Relaxed structures: PtNi4

Biaxial strain was applied to PtNi4 in the (001) plane. Positive strain is tensile. The atoms and the rest of the lattice relaxed, so that the only stress is the imposed one.

PtNi4 (I4/m), spin-polarized, relaxed in PBEsol (VASP):
{"group": "I4/m", "cell": {"a": 5.644, "c": 3.577}, "sites": [["Ni", "8h", 0.0967, 0.6954, 0.5], ["Pt", "2a", 0, 0, 0]]}

PtNi4 (I4/m), +0.8% biaxial strain in the (001) plane, spin-polarized, relaxed in PBEsol (VASP):
{"group": "I4/m", "cell": {"a": 5.689, "c": 3.541}, "sites": [["Ni", "8h", 0.0978, 0.6948, 0.5], ["Pt", "2a", 0, 0, 0]]}

PtNi4 (I4/m), +1.6% biaxial strain in the (001) plane, spin-polarized, relaxed in PBEsol (VASP):
{"group": "I4/m", "cell": {"a": 5.734, "c": 3.504}, "sites": [["Ni", "8h", 0.099, 0.6941, 0.5], ["Pt", "2a", 0, 0, 0]]}

PtNi4 (I4/m), +2.4% biaxial strain in the (001) plane, spin-polarized, relaxed in PBEsol (VASP):
{"group": "I4/m", "cell": {"a": 5.779, "c": 3.465}, "sites": [["Ni", "8h", 0.1002, 0.6933, 0.5], ["Pt", "2a", 0, 0, 0]]}

PtNi4 (I4/m), +2.4% biaxial strain in the (001) plane, other dimensions held, spin-polarized, relaxed in PBEsol (VASP):
{"group": "I4/m", "cell": {"a": 5.779, "c": 3.577}, "sites": [["Ni", "8h", 0.0985, 0.6949, 0.5], ["Pt", "2a", 0, 0, 0]]}
